Relaxed structures: NpRh2Ge2

Biaxial strain was applied to NpRh2Ge2 in the (110) plane. Positive strain is tensile. Indices refer to the conventional cell of the ordered crystal (I4/mmm). The atoms and the rest of the lattice relaxed, so that the only stress is the imposed one.

NpRh2Ge2 (I4/mmm), +0.5% biaxial strain in the (110) plane, spin-polarized, relaxed in PBEsol:
{"group": "Fmmm", "cell": {"a": 5.708, "b": 5.753, "c": 10.478}, "sites": [["Ge", "8i", 0, 0, 0.3795], ["Np", "4a", 0, 0, 0], ["Rh", "8f", 0.25, 0.25, 0.25]]}

NpRh2Ge2 (I4/mmm), +1% biaxial strain in the (110) plane, spin-polarized, relaxed in PBEsol:
{"group": "Fmmm", "cell": {"a": 5.693, "b": 5.782, "c": 10.53}, "sites": [["Ge", "8i", 0, 0, 0.3792], ["Np", "4a", 0, 0, 0], ["Rh", "8f", 0.25, 0.25, 0.25]]}

NpRh2Ge2 (I4/mmm), +1.5% biaxial strain in the (110) plane, spin-polarized, relaxed in PBEsol:
{"group": "Fmmm", "cell": {"a": 5.678, "b": 5.81, "c": 10.582}, "sites": [["Ge", "8i", 0, 0, 0.3789], ["Np", "4a", 0, 0, 0], ["Rh", "8f", 0.25, 0.25, 0.25]]}

NpRh2Ge2 (I4/mmm), +1.5% biaxial strain in the (110) plane, other dimensions held, spin-polarized, relaxed in PBEsol:
{"group": "Fmmm", "cell": {"a": 5.725, "b": 5.81, "c": 10.582}, "sites": [["Ge", "8i", 0, 0, 0.3784], ["Np", "4a", 0, 0, 0], ["Rh", "8f", 0.25, 0.25, 0.25]]}
